Relaxed structures: ZrICl

In ZrICl, a fraction x of the Cl atoms was replaced by Br. Every composition used one cell of 12 atoms with 4 of these sites, and the atoms and the lattice relaxed.

ZrICl (Cm), relaxed in r2SCAN+D3(BJ) (our DFT code):
{"group": "Cm", "cell": {"a": 14.928, "b": 3.57, "c": 6.45, "beta": 94.25}, "sites": [["Cl", "2a", 0.1613, 0, 0.9064], ["Cl", "2a", 0.3713, 0, 0.606], ["I", "2a", 0.098, 0.5, 0.3886], ["I", "2a", 0.3723, 0.5, 0.0991], ["Zr", "2a", 0.2464, 0, 0.3045], ["Zr", "2a", 0.2509, 0.5, 0.6954]]}

ZrICl (Cm), relaxed in rVV10 (our DFT code):
{"group": "Cm", "cell": {"a": 14.847, "b": 3.604, "c": 6.506, "beta": 94.03}, "sites": [["Cl", "2a", 0.1267, 0.5, 0.3946], ["Cl", "2a", 0.3413, 0.5, 0.0927], ["I", "2a", 0.1244, 0, 0.9025], ["I", "2a", 0.4048, 0, 0.6101], ["Zr", "2a", 0.2491, 0, 0.3032], ["Zr", "2a", 0.2537, 0.5, 0.6968]]}

ZrICl (Cm), relaxed in vdW-DF3-opt1 (Quantum ESPRESSO):
{"group": "Cm", "cell": {"a": 14.8, "b": 3.541, "c": 6.386, "beta": 94.18}, "sites": [["Cl", "2a", 0.1595, 0, 0.9069], ["Cl", "2a", 0.3716, 0, 0.6039], ["I", "2a", 0.0974, 0.5, 0.3908], ["I", "2a", 0.3742, 0.5, 0.0985], ["Zr", "2a", 0.2462, 0, 0.3016], ["Zr", "2a", 0.2513, 0.5, 0.6983]]}

ZrICl (Cm), relaxed in r2SCAN+D3(BJ)-ATM (our DFT code):
{"group": "Cm", "cell": {"a": 15.045, "b": 3.574, "c": 6.458, "beta": 94.18}, "sites": [["Cl", "2a", 0.1623, 0, 0.9066], ["Cl", "2a", 0.3703, 0, 0.6053], ["I", "2a", 0.099, 0.5, 0.3891], ["I", "2a", 0.3713, 0.5, 0.099], ["Zr", "2a", 0.2463, 0, 0.3047], ["Zr", "2a", 0.2509, 0.5, 0.6952]]}

ZrICl (Cm), relaxed in HSE06+D3(BJ) (our DFT code):
{"group": "Cm", "cell": {"a": 14.361, "b": 3.506, "c": 6.35, "beta": 94.48}, "sites": [["Cl", "2a", 0.1559, 0, 0.9062], ["Cl", "2a", 0.3753, 0, 0.6081], ["I", "2a", 0.0944, 0.5, 0.3877], ["I", "2a", 0.3768, 0.5, 0.098], ["Zr", "2a", 0.2468, 0, 0.3031], ["Zr", "2a", 0.2507, 0.5, 0.697]]}

ZrICl (started in Cm), relaxed in LDA (SIESTA):
12
Lattice="0.0002 6.9828 -0.0001 -0.9861 -3.4914 6.173 7.1249 -1.7452 0.6385" pbc="T T T"
I 5.312 1.746 1.085
I 5.312 5.237 1.085
Zr 3.217 0 2.154
Zr 3.217 3.492 2.154
I 0.945 1.746 2.54
I 0.945 5.237 2.54
Cl 4.738 0 4.203
Cl 4.738 3.492 4.203
Zr 2.889 -1.745 4.653
Zr 2.889 1.746 4.653
Cl 1.317 -3.491 5.799
Cl 1.317 0 5.799

Zr4I4BrCl3 (P1), relaxed in rVV10 (our DFT code):
12
Lattice="-0.0003 7.2319 -0.0001 -1.0748 -3.6159 6.4849 7.3729 -1.808 0.6079" pbc="T T T"
I 5.428 1.806 1.102
I 5.426 5.427 1.103
Zr 3.319 0 2.288
Zr 3.319 3.616 2.273
I 0.999 1.81 2.631
I 0.997 5.422 2.632
Cl 4.892 0 4.405
Cl 4.873 3.616 4.396
Zr 2.972 -1.801 4.812
Zr 2.972 1.801 4.812
Br 1.187 -3.616 6.037
Cl 1.402 0 6.064

Zr4I4BrCl3 (P1), relaxed in r2SCAN+D3(BJ)-ATM (our DFT code):
12
Lattice="-0.0004 7.1718 -0.0001 -1.0804 -3.5858 6.4317 7.4693 -1.7931 0.6126" pbc="T T T"
I 5.436 1.791 1.106
I 5.434 5.381 1.107
Zr 3.362 0 2.282
Zr 3.362 3.586 2.268
I 1.071 1.794 2.61
I 1.07 5.377 2.611
Cl 4.914 0 4.373
Cl 4.896 3.586 4.364
Zr 3.017 -1.785 4.768
Zr 3.017 1.785 4.768
Br 1.274 -3.586 5.993
Cl 1.477 0 6.015

Zr4I4BrCl3 (P1), relaxed in HSE06+D3(BJ) (our DFT code):
12
Lattice="0.0006 7.0329 0 -1.0755 -3.5165 6.3202 7.1323 -1.7573 0.5518" pbc="T T T"
I 5.265 1.756 1.05
I 5.261 5.277 1.052
Zr 3.205 0.001 2.208
Zr 3.206 3.516 2.195
I 0.943 1.761 2.539
I 0.943 5.274 2.54
Cl 4.736 0 4.285
Cl 4.721 3.516 4.276
Zr 2.848 -1.752 4.672
Zr 2.848 1.753 4.672
Br 1.085 -3.516 5.858
Cl 1.285 0 5.885

Zr4I4BrCl3 (P1), relaxed in LDA (SIESTA):
12
Lattice="0.003 7.0014 0.0001 -1.0513 -3.5009 6.2329 7.1072 -1.747 0.5687" pbc="T T T"
I 5.282 1.75 1.059
I 5.277 5.254 1.061
Zr 3.2 3.501 2.147
Zr 3.2 0.003 2.161
I 0.931 1.754 2.527
I 0.933 5.252 2.528
Cl 4.726 0.002 4.221
Cl 4.709 3.5 4.212
Zr 2.858 -1.743 4.648
Zr 2.858 1.746 4.648
Br 1.088 -3.498 5.784
Cl 1.294 0.002 5.815

Zr2I2BrCl (P1), relaxed in rVV10 (our DFT code):
12
Lattice="0.0036 7.2574 0.0005 -1.2047 -3.6286 6.5023 7.4532 -1.8104 0.4753" pbc="T T T"
I 5.409 1.81 1.066
I 5.42 5.451 1.063
Zr 3.309 -0.006 2.225
Zr 3.31 3.64 2.217
I 1.004 1.82 2.515
I 0.976 5.445 2.546
Br 5.018 -0.001 4.412
Cl 4.826 3.631 4.367
Zr 2.911 -1.817 4.761
Zr 2.916 1.821 4.756
Br 1.087 -3.632 5.955
Cl 1.329 0.007 5.987

Zr2I2BrCl (P1), relaxed in vdW-DF3-opt1 (Quantum ESPRESSO):
12
Lattice="0.0036 7.1292 0.0006 -1.2006 -3.5645 6.3782 7.4287 -1.7783 0.4664" pbc="T T T"
I 5.373 1.778 1.053
I 5.381 5.354 1.05
Zr 3.296 -0.003 2.17
Zr 3.297 3.573 2.164
I 1.025 1.787 2.477
I 1.007 5.349 2.498
Br 4.97 -0.001 4.318
Cl 4.785 3.567 4.275
Zr 2.905 -1.787 4.679
Zr 2.909 1.791 4.675
Br 1.105 -3.566 5.84
Cl 1.339 0.006 5.871

Zr2I2BrCl (P1), relaxed in r2SCAN+D3(BJ)-ATM (our DFT code):
12
Lattice="0.0035 7.1977 0.0006 -1.2095 -3.5987 6.4475 7.5474 -1.7956 0.4833" pbc="T T T"
I 5.422 1.796 1.07
I 5.429 5.405 1.069
Zr 3.352 -0.002 2.218
Zr 3.352 3.605 2.213
I 1.07 1.804 2.502
I 1.053 5.401 2.521
Cl 4.845 3.601 4.339
Br 5.032 0 4.377
Zr 2.956 -1.801 4.716
Zr 2.96 1.804 4.714
Br 1.176 -3.6 5.912
Cl 1.403 0.005 5.939

Zr2I2BrCl (P1), relaxed in HSE06+D3(BJ) (our DFT code):
12
Lattice="0.006 7.0563 0.001 -1.1932 -3.5281 6.336 7.1994 -1.7575 0.4303" pbc="T T T"
I 5.245 1.761 1.017
I 5.253 5.301 1.014
Zr 3.193 -0.003 2.148
Zr 3.197 3.538 2.144
I 0.946 1.772 2.433
I 0.922 5.296 2.464
Cl 4.68 3.531 4.249
Br 4.85 -0.001 4.291
Zr 2.79 -1.767 4.625
Zr 2.796 1.773 4.62
Br 0.991 -3.528 5.784
Cl 1.217 0.008 5.816

Zr2I2BrCl (P1), relaxed in LDA (SIESTA):
12
Lattice="0.0136 7.0246 0.0019 -1.1814 -3.5127 6.2519 7.1882 -1.7416 0.4404" pbc="T T T"
I 5.267 1.756 1.026
I 5.279 5.279 1.023
Zr 3.191 0 2.1
Zr 3.197 3.528 2.094
I 0.94 1.769 2.414
I 0.918 5.279 2.449
Br 4.845 0 4.229
Cl 4.671 3.516 4.185
Zr 2.798 -1.757 4.599
Zr 2.807 1.77 4.594
Br 0.993 -3.507 5.709
Cl 1.228 0.014 5.745

Zr4I4Br3Cl (P1), relaxed in rVV10 (our DFT code):
12
Lattice="0.0003 7.2881 0.0001 -1.2339 -3.644 6.5574 7.4224 -1.8214 0.4408" pbc="T T T"
I 5.389 5.47 1.048
I 5.381 1.819 1.052
Zr 3.297 -0.008 2.232
Zr 3.296 3.652 2.239
I 0.996 1.822 2.525
I 0.969 5.467 2.553
Br 4.994 -0.001 4.432
Cl 4.823 3.646 4.394
Zr 2.896 -1.836 4.77
Zr 2.899 1.837 4.766
Br 1.083 -3.648 5.988
Br 1.11 0.005 5.991

Zr4I4Br3Cl (P1), relaxed in r2SCAN+D3(BJ)-ATM (our DFT code):
12
Lattice="0 7.2279 0 -1.2356 -3.6139 6.4996 7.5155 -1.8067 0.4525" pbc="T T T"
I 5.395 1.804 1.059
I 5.399 5.424 1.057
Zr 3.34 -0.004 2.225
Zr 3.339 3.618 2.234
I 1.061 1.807 2.511
I 1.045 5.421 2.528
Br 5.008 -0.001 4.396
Cl 4.84 3.615 4.365
Zr 2.941 -1.82 4.726
Zr 2.943 1.82 4.724
Br 1.172 -3.616 5.942
Br 1.196 0.003 5.946

Zr4I4Br3Cl (P1), relaxed in HSE06+D3(BJ) (our DFT code):
12
Lattice="0.0009 7.0829 0.0002 -1.2193 -3.5414 6.3846 7.1702 -1.7696 0.3981" pbc="T T T"
I 5.216 1.768 1.003
I 5.222 5.316 1
Zr 3.181 -0.006 2.153
Zr 3.182 3.548 2.161
I 0.937 1.772 2.442
I 0.913 5.313 2.469
Cl 4.672 -3.54 4.272
Br 4.828 -0.001 4.307
Zr 2.777 -1.784 4.633
Zr 2.779 1.785 4.628
Br 0.99 -3.544 5.813
Br 1.014 0.004 5.817

Zr4I4Br3Cl (P1), relaxed in LDA (SIESTA):
12
Lattice="0.0007 7.0521 0 -1.2093 -3.5261 6.3061 7.1768 -1.762 0.4055" pbc="T T T"
I 5.24 1.76 1.011
I 5.247 5.293 1.007
Zr 3.184 -0.007 2.106
Zr 3.185 3.534 2.115
I 0.933 1.764 2.424
I 0.908 5.29 2.452
Br 4.827 -0.001 4.246
Cl 4.67 3.528 4.21
Zr 2.791 -1.779 4.606
Zr 2.794 1.78 4.602
Br 1 -3.528 5.743
Br 1.031 0.004 5.747

ZrIBr (Cm), relaxed in r2SCAN+D3(BJ) (our DFT code) (doubtful: two programs disagree under rVV10):
{"group": "Cm", "cell": {"a": 15.021, "b": 3.626, "c": 6.638, "beta": 98.9}, "sites": [["Br", "2a", 0.1505, 0, 0.8867], ["Br", "2a", 0.3844, 0, 0.6308], ["I", "2a", 0.0997, 0.5, 0.3643], ["I", "2a", 0.3667, 0.5, 0.1178], ["Zr", "2a", 0.2468, 0, 0.3082], ["Zr", "2a", 0.252, 0.5, 0.6923]]}

ZrIBr (Cm), relaxed in rVV10 (our DFT code) (doubtful: two programs disagree under rVV10):
{"group": "Cm", "cell": {"a": 14.958, "b": 3.66, "c": 6.704, "beta": 98.83}, "sites": [["Br", "2a", 0.1127, 0.5, 0.369], ["Br", "2a", 0.3526, 0.5, 0.1133], ["I", "2a", 0.1308, 0, 0.8831], ["I", "2a", 0.4028, 0, 0.6354], ["Zr", "2a", 0.2479, 0, 0.3067], ["Zr", "2a", 0.2532, 0.5, 0.6925]]}

ZrIBr (Cm), relaxed in r2SCAN+D3(BJ)-ATM (our DFT code):
{"group": "Cm", "cell": {"a": 15.134, "b": 3.63, "c": 6.647, "beta": 98.82}, "sites": [["Br", "2a", 0.1515, 0, 0.887], ["Br", "2a", 0.3833, 0, 0.6302], ["I", "2a", 0.1007, 0.5, 0.3647], ["I", "2a", 0.3658, 0.5, 0.1177], ["Zr", "2a", 0.2468, 0, 0.3083], ["Zr", "2a", 0.2519, 0.5, 0.692]]}

ZrIBr (started in Cm), relaxed in HSE06+D3(BJ) (our DFT code):
12
Lattice="0.0003 7.1133 0 -1.3051 -3.5567 6.3961 7.2157 -1.7777 0.3066" pbc="T T T"
I 5.198 1.779 0.973
I 5.198 5.335 0.973
Zr 3.166 0 2.113
Zr 3.166 3.557 2.113
I 0.912 1.779 2.386
I 0.912 5.335 2.386
Br 4.788 -3.557 4.284
Br 4.788 0 4.284
Zr 2.731 -1.778 4.593
Zr 2.731 1.779 4.593
Br 0.938 -3.556 5.758
Br 0.939 0 5.758

ZrIBr (started in Cm), relaxed in LDA (SIESTA):
12
Lattice="0.0006 7.0823 0 -1.2953 -3.5411 6.32 7.2325 -1.7697 0.3173" pbc="T T T"
I 5.227 1.771 0.983
I 5.228 5.312 0.983
Zr 3.173 0 2.069
Zr 3.174 3.542 2.069
I 0.911 1.771 2.37
I 0.912 5.312 2.37
Br 4.792 -3.541 4.226
Br 4.792 0 4.226
Zr 2.75 -1.77 4.57
Zr 2.75 1.771 4.57
Br 0.958 -3.541 5.693
Br 0.959 0 5.693
